Relaxed structures: Mg4ZnO5

In Mg4ZnO5, one Mg atom in 16 (site 2 of 2) was replaced by Li, Ag or Au. All runs used one cell of 40 atoms, in which the atoms and the lattice relaxed.

Li substituting for Mg (site 2 of 2) in Mg4ZnO5 (R-3m), 1 in 16, spin-polarized, relaxed in PBE (VASP):
{"group": "R3m", "cell": {"a": 6.021, "c": 36.949}, "sites": [["Li", "3a", 0, 0, 0.9031], ["Mg", "3a", 0, 0, 0.0993], ["Mg", "3a", 0, 0, 0.3004], ["Mg", "3a", 0, 0, 0.6992], ["Mg", "9b", 0, 0.5, 0.6995], ["Mg", "9b", 0.0017, 0.5008, 0.9012], ["Mg", "9b", 0.1671, 0.3343, 0.4325], ["Mg", "9b", 0.1683, 0.3366, 0.6328], ["O", "3a", 0, 0, 0.0001], ["O", "3a", 0, 0, 0.2011], ["O", "3a", 0, 0, 0.3998], ["O", "3a", 0, 0, 0.6], ["O", "3a", 0, 0, 0.7987], ["O", "9b", 0.0003, 0.5001, 0.7987], ["O", "9b", 0.0098, 0.5049, 0.1998], ["O", "9b", 0.1668, 0.3335, 0.7331], ["O", "9b", 0.167, 0.3341, 0.3335], ["O", "9b", 0.1695, 0.3389, 0.9341], ["Zn", "3a", 0, 0, 0.4995], ["Zn", "9b", 0.0035, 0.5018, 0.501]]}

Ag substituting for Mg (site 2 of 2) in Mg4ZnO5 (R-3m), 1 in 16, spin-polarized, relaxed in PBE (VASP):
{"group": "R3m", "cell": {"a": 6.072, "c": 37.194}, "sites": [["Ag", "3a", 0, 0, 0.9004], ["Mg", "3a", 0, 0, 0.0992], ["Mg", "3a", 0, 0, 0.3023], ["Mg", "3a", 0, 0, 0.7], ["Mg", "9b", 0.0002, 0.5001, 0.3006], ["Mg", "9b", 0.0006, 0.5003, 0.7001], ["Mg", "9b", 0.001, 0.5005, 0.9007], ["Mg", "9b", 0.1671, 0.3341, 0.4325], ["O", "3a", 0, 0, 0.0002], ["O", "3a", 0, 0, 0.2016], ["O", "3a", 0, 0, 0.3997], ["O", "3a", 0, 0, 0.6003], ["O", "3a", 0, 0, 0.7985], ["O", "9b", 0.0017, 0.5008, 0.7978], ["O", "9b", 0.0195, 0.5097, 0.1988], ["O", "9b", 0.1667, 0.3334, 0.733], ["O", "9b", 0.1675, 0.335, 0.3342], ["O", "9b", 0.1755, 0.3509, 0.936], ["Zn", "3a", 0, 0, 0.4976], ["Zn", "9b", 0.1673, 0.3346, 0.8328]]}

Au substituting for Mg (site 2 of 2) in Mg4ZnO5 (R-3m), 1 in 16, spin-polarized, relaxed in PBE (VASP):
40
Lattice="-3.024 5.2377 0 -3.0765 -5.268 -0.0508 0.1213 3.5619 12.4612" pbc="T T T"
O -4.552 -2.625 -0.024
O -6.071 -0.01 -0.041
O -3.012 -0.007 0.02
O -4.539 2.638 0.02
Mg -3.035 -1.749 1.214
Mg -4.547 0.87 1.217
Mg -1.491 0.882 1.243
Mg -3.009 3.511 1.243
O -3.047 -3.503 2.433
O -4.56 -0.882 2.433
O -1.512 -0.87 2.452
O -3.023 1.75 2.458
Mg -3.034 -0.012 3.667
Mg -4.555 2.622 3.667
Mg -1.498 2.63 3.697
Mg -3.009 5.25 3.693
O -3.058 -1.762 4.875
O -4.564 0.86 4.873
O -1.503 0.852 4.855
O -3.041 3.515 4.855
Zn -3.061 1.728 6.071
Zn -1.501 -0.863 6.15
Zn -0.016 1.761 6.208
Zn -1.51 4.349 6.208
O -1.687 2.522 7.305
O -3.012 0.054 7.415
O -4.487 2.607 7.415
O -2.961 5.277 7.534
Au -3.009 -1.734 8.709
Mg -4.496 0.899 8.694
Mg -1.448 0.902 8.721
Mg -2.97 3.538 8.721
O -2.929 1.804 9.941
O -4.269 4.523 10.11
O -1.437 4.484 10.069
O -2.887 6.994 10.069
Mg -2.891 0.063 11.2
Mg -4.418 2.708 11.2
Mg -1.391 2.692 11.245
Mg -2.882 5.323 11.308
